Crystal record: Ta4AuC2S (P-6m2)

This crystal was derived from V4AuC2S (P-6m2) by replacing V by Ta.

The geometry is from r2SCAN (our DFT code, 500 eV cutoff) under symmetry constraints. Values from PBEsol (our DFT code) follow a separate relaxation.

Computing times, on virtual CPUs of a shared Intel Xeon server
Method | k-points | One run
r2SCAN (our DFT code) | 14×14×3 | 98 s on 1 CPU
PBEsol (our DFT code) | 14×14×3 | 60 s on 1 CPU
OFR2 (VASP) | 14×14×3 | not given
r2SCAN+D3(BJ) (our DFT code) | 14×14×3 | 44 s on 1 CPU
HSE06 (our DFT code) | 11×11×3 | 83 s on 6 CPUs
One run is the wall time to compute the 8-atom cell from scratch, at fixed geometry with those k-points, plus any analysis of its bands, orbitals and charges, which differs between methods.

The formation energy's elemental references include diamond-cubic C and the S8 molecule. The resistivity is only the part that phonons cause in a perfect, ordered crystal, by the Boltzmann equation with harmonic phonons and no thermal expansion. In tests, half of 74 compounds measured 1.1 to 2 times r2SCAN's value, or 1.2 to 2.1 times PBEsol's, in part from their defects. A quarter measured more, carbides often several times as much, and a few about a third less than was computed. Spin-orbit coupling is left out, and can matter with Au or Ta: in tests with Ta, W, Re, Ir and Pt, leaving it out put the resistivity 4 to 36% low. The mean over directions is the inverse of the mean conductivity, and is near a polycrystal's value.

The crystal is hexagonal (P-6m2). Its primitive cell in POSCAR format:
Ta4AuC2S
1.0
3.2421 0 0
-1.621 2.8077 0
0 0 12.4418
C S Ta Au
2 1 4 1
Direct
0.6667 0.3333 0.2639
0.6667 0.3333 0.7361
0.3333 0.6667 0.5
0 0 0.3579
0 0 0.6421
0.3333 0.6667 0.1764
0.3333 0.6667 0.8236
0 0 0

Formation energy (eV/atom): r2SCAN gives −0.689, PBEsol gives −0.680
Volume per atom (Å³): r2SCAN gives 14.16, PBEsol gives 13.86
Resistivity from phonons at 300 K (mean over directions), in μΩ cm: r2SCAN gives 38.9, PBEsol gives 34.0
Bulk modulus (GPa): PBEsol gives 236

It has no band gap in r2SCAN, and the states at the Fermi level are mainly Ta d. It has none in HSE06 either.

At 0 K, r2SCAN finds no imaginary vibration in a supercell of 400 atoms.